Orthorhombic TaNb5As6 from first principles

This crystal was derived from TaNb5N6 (Amm2; itself made from NbN by substitution) by replacing N by As.

Method
The geometry is from r2SCAN (VASP, 520 eV cutoff) under symmetry constraints. Single-point runs followed with BLYP (Quantum ESPRESSO). Values from PBEsol (VASP) and the machine-learned potential PET-OMat-S follow a separate relaxation.

Computing times, on virtual CPUs of a shared Intel Xeon server
Method | k-points | One run
r2SCAN (VASP) | 10×5×10 | not given
r2SCAN (GPAW) | 10×5×10 | 50 min on 8 CPUs
PBEsol (VASP) | 10×5×10 | not given
BLYP (Quantum ESPRESSO) | 10×5×10 | not given
PET-OMat-S | n/a | under 1 s on 1 CPU
One run is the wall time to compute the 12-atom cell from scratch, at fixed geometry with those k-points, plus any analysis of its bands, orbitals and charges, which differs between methods.

The density of states is a broadened average over interpolated bands, and can be 20% or more from the value at the Fermi level itself.

Structure
Orthorhombic, Amm2 (No. 38), with a = 6.914 Å, b = 3.423 Å, c = 17.809 Å
As 4c (0.250, 0, 0.4445), 4c (0.250, 0, 0.7778), 4c (0.249, 0, 0.1111)
Nb 2a (0, 0, 0.8891), 2b (1/2, 0, 0.8889), 2a (0, 0, 0.2223), 2b (1/2, 0, 0.2221), 2b (1/2, 0, 0.5556)
Ta 2a (0, 0, 0.5552)

Stability
At 0 K, PET-OMat-S finds no imaginary vibration in a supercell of 24 atoms.

Properties
Method | Formation energy (eV/atom) | Volume per atom (Å³) | Bulk modulus (GPa) | Density of states within 0.4 eV of E_F (states/eV per atom)
r2SCAN | −0.767 | 17.56 | n/a | 0.24
PBEsol | −0.721 | 17.13 | n/a | 0.27
PET-OMat-S | −0.633 | 17.80 | 161 | n/a
BLYP | n/a | n/a | n/a | 0.34

It has no band gap in r2SCAN, and the states at the Fermi level are mainly Nb d.